Computed properties of K2Na2Cd4Bi3As (I4mm)

This crystal was modelled from KNaMg2Bi2 (P4mm) by replacing Mg by Cd, then replacing 25% of the Bi by As in an ordered pattern.

Structure relaxed by r2SCAN in our DFT code. Relaxed separately: PBEsol (our DFT code) and the machine-learned potential PET-OMat-S.

Computing times, on virtual CPUs of a shared AMD EPYC server
Method | k-points | One run
r2SCAN (our DFT code) | 4×4×4 | 87 s on 1 CPU
PBEsol (our DFT code) | 4×4×4 | 45 s on 1 CPU
LAK (VASP) | 4×4×4 | not given
HSE06 (VASP) | 3×3×3 | not given
PET-OMat-S | n/a | under 1 s on 1 CPU
One run is the wall time to compute the 12-atom cell from scratch, at fixed geometry with those k-points, plus any analysis of its bands, orbitals and charges, which differs between methods.

Property | r2SCAN | PBEsol | PET-OMat-S
Formation energy (eV/atom) | −0.391 | −0.281 | −0.272
Volume per atom (Å³) | 30.37 | 29.50 | 31.87
Bulk modulus (GPa) | n/a | 24 | 18
Shear modulus (GPa) | n/a | 9 | 4
Debye temperature from elasticity (K) | n/a | 135 | 87

It has no band gap in r2SCAN.

At 0 K, r2SCAN finds no imaginary vibration at the zone centre. Its r2SCAN energy of mixing from KNaCd2Bi2 and KNaCd2As2 in the P4mm structure is +15 meV/atom.

data_K2Na2Cd4Bi3As
_symmetry_space_group_name_H-M 'I4mm'
_symmetry_Int_Tables_number 107
_cell_length_a 6.703
_cell_length_b 6.703
_cell_length_c 16.224
_cell_angle_alpha 90
_cell_angle_beta 90
_cell_angle_gamma 90
loop_
_atom_site_label
_atom_site_fract_x
_atom_site_fract_y
_atom_site_fract_z
Na1 0 0.5 0.1598
Cd1 0.244 0.244 0.318
K1 0 0 0.0059
K2 0 0 0.4922
As1 0 0 0.2172
Bi1 0 0 0.703
Bi2 0 0.5 0.4329